Relaxed structures: In10GaSn

In In10GaSn, every Sn atom was replaced by Ge or Pb. Each began in the structure of In10GaSn, and the atoms and the lattice relaxed within its symmetry.

In10GaSn (C2), relaxed in AM05 (SIESTA):
{"group": "C2", "cell": {"a": 11.379, "b": 5.633, "c": 10.075, "beta": 107.57}, "sites": [["Ga", "2a", 0, 0.9964, 0], ["In", "4c", 0.0011, 0.9946, 0.6734], ["In", "4c", 0.0022, 0.4898, 0.1618], ["In", "4c", 0.2456, 0.8432, 0.2453], ["In", "4c", 0.2466, 0.8329, 0.9188], ["In", "4c", 0.2486, 0.8441, 0.5824], ["Sn", "2b", 0, 0.494, 0.5]]}

In10GaGe (C2), relaxed in AM05 (SIESTA):
{"group": "C2", "cell": {"a": 11.247, "b": 5.572, "c": 10.006, "beta": 107.27}, "sites": [["Ga", "2a", 0, 0.9959, 0], ["Ge", "2b", 0, 0.4942, 0.5], ["In", "4c", 0.0028, 0.9864, 0.6636], ["In", "4c", 0.004, 0.4913, 0.1675], ["In", "4c", 0.2441, 0.3396, 0.4192], ["In", "4c", 0.2471, 0.8392, 0.9192], ["In", "4c", 0.2473, 0.3485, 0.7479]]}

In10GaPb (C2), relaxed in AM05 (SIESTA):
{"group": "C2", "cell": {"a": 11.426, "b": 5.639, "c": 10.18, "beta": 107.93}, "sites": [["Ga", "2a", 0, 0.9918, 0], ["In", "4c", 0.0002, 0.9915, 0.32], ["In", "4c", 0.0039, 0.4841, 0.1592], ["In", "4c", 0.2442, 0.846, 0.2411], ["In", "4c", 0.2442, 0.8541, 0.5831], ["In", "4c", 0.2456, 0.8351, 0.9197], ["Pb", "2b", 0, 0.4867, 0.5]]}
